Relaxed structures: Al2PSb

In Al2PSb, one Sb atom in 8 was replaced by Sn or Te. All runs used one cell of 32 atoms, in which the atoms and the lattice relaxed.

Sn substituting for Sb in Al2PSb (P-4m2), 1 in 8, spin-polarized, relaxed in PBE (GPAW):
{"group": "I-42m", "cell": {"a": 11.625, "c": 11.913}, "sites": [["Al", "8i", 0.1226, 0.1226, 0.8575], ["Al", "8i", 0.1262, 0.1262, 0.3611], ["Al", "16j", 0.1239, 0.3746, 0.1385], ["P", "16j", 0.0001, 0.2512, 0.748], ["Sb", "2b", 0, 0, 0.5], ["Sb", "4c", 0, 0.5, 0], ["Sb", "8i", 0.2478, 0.2478, 0.0001], ["Sn", "2a", 0, 0, 0]]}

Te substituting for Sb in Al2PSb (P-4m2), 1 in 8, relaxed in PBE (GPAW):
{"group": "I-42m", "cell": {"a": 11.668, "c": 11.78}, "sites": [["Al", "8i", 0.1259, 0.1259, 0.3609], ["Al", "8i", 0.1294, 0.1294, 0.8547], ["Al", "16j", 0.125, 0.375, 0.1402], ["P", "16j", 0.0009, 0.2498, 0.2506], ["Sb", "2b", 0, 0, 0.5], ["Sb", "4c", 0, 0.5, 0], ["Sb", "8i", 0.2493, 0.2493, 0.0012], ["Te", "2a", 0, 0, 0]]}
